Relaxed structures: YScIn2N4

Biaxial strain was applied to YScIn2N4 in the (001) plane. Positive strain is tensile. The atoms and the rest of the lattice relaxed, so that the only stress is the imposed one.

YScIn2N4 (P4/mmm), relaxed in optB86b-vdW (VASP):
{"group": "P4/mmm", "cell": {"a": 4.69, "c": 4.723}, "sites": [["In", "2e", 0, 0.5, 0.5], ["N", "1b", 0, 0, 0.5], ["N", "1d", 0.5, 0.5, 0.5], ["N", "2f", 0, 0.5, 0], ["Sc", "1a", 0, 0, 0], ["Y", "1c", 0.5, 0.5, 0]]}

YScIn2N4 (P4/mmm), relaxed in rSCAN (VASP):
{"group": "P4/mmm", "cell": {"a": 4.682, "c": 4.709}, "sites": [["In", "2e", 0, 0.5, 0.5], ["N", "1b", 0, 0, 0.5], ["N", "1d", 0.5, 0.5, 0.5], ["N", "2f", 0, 0.5, 0], ["Sc", "1a", 0, 0, 0], ["Y", "1c", 0.5, 0.5, 0]]}

YScIn2N4 (P4/mmm), relaxed in MS-PBEl (VASP):
{"group": "P4/mmm", "cell": {"a": 4.714, "c": 4.738}, "sites": [["In", "2e", 0, 0.5, 0.5], ["N", "1b", 0, 0, 0.5], ["N", "1d", 0.5, 0.5, 0.5], ["N", "2f", 0, 0.5, 0], ["Sc", "1a", 0, 0, 0], ["Y", "1c", 0.5, 0.5, 0]]}

YScIn2N4 (P4/mmm), relaxed in LDA (SIESTA):
{"group": "P4/mmm", "cell": {"a": 4.643, "c": 4.676}, "sites": [["In", "2e", 0, 0.5, 0.5], ["N", "1b", 0, 0, 0.5], ["N", "1d", 0.5, 0.5, 0.5], ["N", "2f", 0, 0.5, 0], ["Sc", "1a", 0, 0, 0], ["Y", "1c", 0.5, 0.5, 0]]}

YScIn2N4 (P4/mmm), +1.2% biaxial strain in the (001) plane, relaxed in r2SCAN (our DFT code):
{"group": "P4/mmm", "cell": {"a": 4.74, "c": 4.669}, "sites": [["In", "2e", 0, 0.5, 0.5], ["N", "1b", 0, 0, 0.5], ["N", "1d", 0.5, 0.5, 0.5], ["N", "2f", 0, 0.5, 0], ["Sc", "1a", 0, 0, 0], ["Y", "1c", 0.5, 0.5, 0]]}

YScIn2N4 (P4/mmm), +1.2% biaxial strain in the (001) plane, relaxed in PBEsol (our DFT code):
{"group": "P4/mmm", "cell": {"a": 4.717, "c": 4.655}, "sites": [["In", "2e", 0, 0.5, 0.5], ["N", "1b", 0, 0, 0.5], ["N", "1d", 0.5, 0.5, 0.5], ["N", "2f", 0, 0.5, 0], ["Sc", "1a", 0, 0, 0], ["Y", "1c", 0.5, 0.5, 0]]}

YScIn2N4 (P4/mmm), +1.2% biaxial strain in the (001) plane, relaxed in rSCAN (VASP):
{"group": "P4/mmm", "cell": {"a": 4.738, "c": 4.666}, "sites": [["In", "2e", 0, 0.5, 0.5], ["N", "1b", 0, 0, 0.5], ["N", "1d", 0.5, 0.5, 0.5], ["N", "2f", 0, 0.5, 0], ["Sc", "1a", 0, 0, 0], ["Y", "1c", 0.5, 0.5, 0]]}

YScIn2N4 (P4/mmm), +1.2% biaxial strain in the (001) plane, relaxed in MS-PBEl (VASP):
{"group": "P4/mmm", "cell": {"a": 4.77, "c": 4.697}, "sites": [["In", "2e", 0, 0.5, 0.5], ["N", "1b", 0, 0, 0.5], ["N", "1d", 0.5, 0.5, 0.5], ["N", "2f", 0, 0.5, 0], ["Sc", "1a", 0, 0, 0], ["Y", "1c", 0.5, 0.5, 0]]}

YScIn2N4 (P4/mmm), +1.2% biaxial strain in the (001) plane, relaxed in HSE06 (our DFT code):
{"group": "P4/mmm", "cell": {"a": 4.727, "c": 4.649}, "sites": [["In", "2e", 0, 0.5, 0.5], ["N", "1b", 0, 0, 0.5], ["N", "1d", 0.5, 0.5, 0.5], ["N", "2f", 0, 0.5, 0], ["Sc", "1a", 0, 0, 0], ["Y", "1c", 0.5, 0.5, 0]]}

YScIn2N4 (P4/mmm), +2.4% biaxial strain in the (001) plane, relaxed in r2SCAN (our DFT code):
{"group": "P4/mmm", "cell": {"a": 4.796, "c": 4.63}, "sites": [["In", "2e", 0, 0.5, 0.5], ["N", "1b", 0, 0, 0.5], ["N", "1d", 0.5, 0.5, 0.5], ["N", "2f", 0, 0.5, 0], ["Sc", "1a", 0, 0, 0], ["Y", "1c", 0.5, 0.5, 0]]}

YScIn2N4 (P4/mmm), +2.4% biaxial strain in the (001) plane, relaxed in PBEsol (our DFT code):
{"group": "P4/mmm", "cell": {"a": 4.773, "c": 4.617}, "sites": [["In", "2e", 0, 0.5, 0.5], ["N", "1b", 0, 0, 0.5], ["N", "1d", 0.5, 0.5, 0.5], ["N", "2f", 0, 0.5, 0], ["Sc", "1a", 0, 0, 0], ["Y", "1c", 0.5, 0.5, 0]]}

YScIn2N4 (P4/mmm), +2.4% biaxial strain in the (001) plane, relaxed in rSCAN (VASP):
{"group": "P4/mmm", "cell": {"a": 4.794, "c": 4.627}, "sites": [["In", "2e", 0, 0.5, 0.5], ["N", "1b", 0, 0, 0.5], ["N", "1d", 0.5, 0.5, 0.5], ["N", "2f", 0, 0.5, 0], ["Sc", "1a", 0, 0, 0], ["Y", "1c", 0.5, 0.5, 0]]}

YScIn2N4 (P4/mmm), +2.4% biaxial strain in the (001) plane, relaxed in MS-PBEl (VASP):
{"group": "P4/mmm", "cell": {"a": 4.827, "c": 4.657}, "sites": [["In", "2e", 0, 0.5, 0.5], ["N", "1b", 0, 0, 0.5], ["N", "1d", 0.5, 0.5, 0.5], ["N", "2f", 0, 0.5, 0], ["Sc", "1a", 0, 0, 0], ["Y", "1c", 0.5, 0.5, 0]]}

YScIn2N4 (P4/mmm), +2.4% biaxial strain in the (001) plane, relaxed in HSE06 (our DFT code):
{"group": "P4/mmm", "cell": {"a": 4.784, "c": 4.609}, "sites": [["In", "2e", 0, 0.5, 0.5], ["N", "1b", 0, 0, 0.5], ["N", "1d", 0.5, 0.5, 0.5], ["N", "2f", 0, 0.5, 0], ["Sc", "1a", 0, 0, 0], ["Y", "1c", 0.5, 0.5, 0]]}

YScIn2N4 (P4/mmm), +3.6% biaxial strain in the (001) plane, relaxed in r2SCAN (our DFT code):
{"group": "P4/mmm", "cell": {"a": 4.852, "c": 4.593}, "sites": [["In", "2e", 0, 0.5, 0.5], ["N", "1b", 0, 0, 0.5], ["N", "1d", 0.5, 0.5, 0.5], ["N", "2f", 0, 0.5, 0], ["Sc", "1a", 0, 0, 0], ["Y", "1c", 0.5, 0.5, 0]]}

YScIn2N4 (P4/mmm), +3.6% biaxial strain in the (001) plane, relaxed in PBEsol (our DFT code):
{"group": "P4/mmm", "cell": {"a": 4.829, "c": 4.58}, "sites": [["In", "2e", 0, 0.5, 0.5], ["N", "1b", 0, 0, 0.5], ["N", "1d", 0.5, 0.5, 0.5], ["N", "2f", 0, 0.5, 0], ["Sc", "1a", 0, 0, 0], ["Y", "1c", 0.5, 0.5, 0]]}

YScIn2N4 (P4/mmm), +3.6% biaxial strain in the (001) plane, relaxed in optB86b-vdW (VASP):
{"group": "P4/mmm", "cell": {"a": 4.859, "c": 4.608}, "sites": [["In", "2e", 0, 0.5, 0.5], ["N", "1b", 0, 0, 0.5], ["N", "1d", 0.5, 0.5, 0.5], ["N", "2f", 0, 0.5, 0], ["Sc", "1a", 0, 0, 0], ["Y", "1c", 0.5, 0.5, 0]]}

YScIn2N4 (P4/mmm), +3.6% biaxial strain in the (001) plane, relaxed in rSCAN (VASP):
{"group": "P4/mmm", "cell": {"a": 4.85, "c": 4.591}, "sites": [["In", "2e", 0, 0.5, 0.5], ["N", "1b", 0, 0, 0.5], ["N", "1d", 0.5, 0.5, 0.5], ["N", "2f", 0, 0.5, 0], ["Sc", "1a", 0, 0, 0], ["Y", "1c", 0.5, 0.5, 0]]}

YScIn2N4 (P4/mmm), +3.6% biaxial strain in the (001) plane, relaxed in MS-PBEl (VASP):
{"group": "P4/mmm", "cell": {"a": 4.884, "c": 4.62}, "sites": [["In", "2e", 0, 0.5, 0.5], ["N", "1b", 0, 0, 0.5], ["N", "1d", 0.5, 0.5, 0.5], ["N", "2f", 0, 0.5, 0], ["Sc", "1a", 0, 0, 0], ["Y", "1c", 0.5, 0.5, 0]]}

YScIn2N4 (P4/mmm), +3.6% biaxial strain in the (001) plane, relaxed in HSE06 (our DFT code):
{"group": "P4/mmm", "cell": {"a": 4.84, "c": 4.572}, "sites": [["In", "2e", 0, 0.5, 0.5], ["N", "1b", 0, 0, 0.5], ["N", "1d", 0.5, 0.5, 0.5], ["N", "2f", 0, 0.5, 0], ["Sc", "1a", 0, 0, 0], ["Y", "1c", 0.5, 0.5, 0]]}

YScIn2N4 (P4/mmm), +3.6% biaxial strain in the (001) plane, relaxed in LDA (SIESTA):
{"group": "P4/mmm", "cell": {"a": 4.81, "c": 4.564}, "sites": [["In", "2e", 0, 0.5, 0.5], ["N", "1b", 0, 0, 0.5], ["N", "1d", 0.5, 0.5, 0.5], ["N", "2f", 0, 0.5, 0], ["Sc", "1a", 0, 0, 0], ["Y", "1c", 0.5, 0.5, 0]]}

YScIn2N4 (P4/mmm), +3.6% biaxial strain in the (001) plane, other dimensions held, relaxed in r2SCAN (our DFT code):
{"group": "P4/mmm", "cell": {"a": 4.852, "c": 4.711}, "sites": [["In", "2e", 0, 0.5, 0.5], ["N", "1b", 0, 0, 0.5], ["N", "1d", 0.5, 0.5, 0.5], ["N", "2f", 0, 0.5, 0], ["Sc", "1a", 0, 0, 0], ["Y", "1c", 0.5, 0.5, 0]]}

YScIn2N4 (P4/mmm), +3.6% biaxial strain in the (001) plane, other dimensions held, relaxed in PBEsol (our DFT code):
{"group": "P4/mmm", "cell": {"a": 4.829, "c": 4.695}, "sites": [["In", "2e", 0, 0.5, 0.5], ["N", "1b", 0, 0, 0.5], ["N", "1d", 0.5, 0.5, 0.5], ["N", "2f", 0, 0.5, 0], ["Sc", "1a", 0, 0, 0], ["Y", "1c", 0.5, 0.5, 0]]}

YScIn2N4 (P4/mmm), +3.6% biaxial strain in the (001) plane, other dimensions held, relaxed in rSCAN (VASP):
{"group": "P4/mmm", "cell": {"a": 4.85, "c": 4.708}, "sites": [["In", "2e", 0, 0.5, 0.5], ["N", "1b", 0, 0, 0.5], ["N", "1d", 0.5, 0.5, 0.5], ["N", "2f", 0, 0.5, 0], ["Sc", "1a", 0, 0, 0], ["Y", "1c", 0.5, 0.5, 0]]}

YScIn2N4 (P4/mmm), +3.6% biaxial strain in the (001) plane, other dimensions held, relaxed in MS-PBEl (VASP):
{"group": "P4/mmm", "cell": {"a": 4.884, "c": 4.738}, "sites": [["In", "2e", 0, 0.5, 0.5], ["N", "1b", 0, 0, 0.5], ["N", "1d", 0.5, 0.5, 0.5], ["N", "2f", 0, 0.5, 0], ["Sc", "1a", 0, 0, 0], ["Y", "1c", 0.5, 0.5, 0]]}

YScIn2N4 (P4/mmm), +3.6% biaxial strain in the (001) plane, other dimensions held, relaxed in HSE06 (our DFT code):
{"group": "P4/mmm", "cell": {"a": 4.84, "c": 4.69}, "sites": [["In", "2e", 0, 0.5, 0.5], ["N", "1b", 0, 0, 0.5], ["N", "1d", 0.5, 0.5, 0.5], ["N", "2f", 0, 0.5, 0], ["Sc", "1a", 0, 0, 0], ["Y", "1c", 0.5, 0.5, 0]]}
